Relaxed structures: La2CuTiS6

In La2CuTiS6, every Ti atom was replaced by V, Zr or Hf. Each began in the structure of La2CuTiS6, and the atoms and the lattice relaxed within its symmetry.

La2CuZrS6 (Fm-3m), held on the lattice of La2CuTiS6, relaxed in PBEsol (GPAW):
{"group": "Fm-3m", "cell": {"a": 9.249}, "sites": [["Cu", "4b", 0, 0, 0.5], ["La", "8c", 0.25, 0.25, 0.25], ["S", "24e", 0, 0, 0.2587], ["Zr", "4a", 0, 0, 0]]}
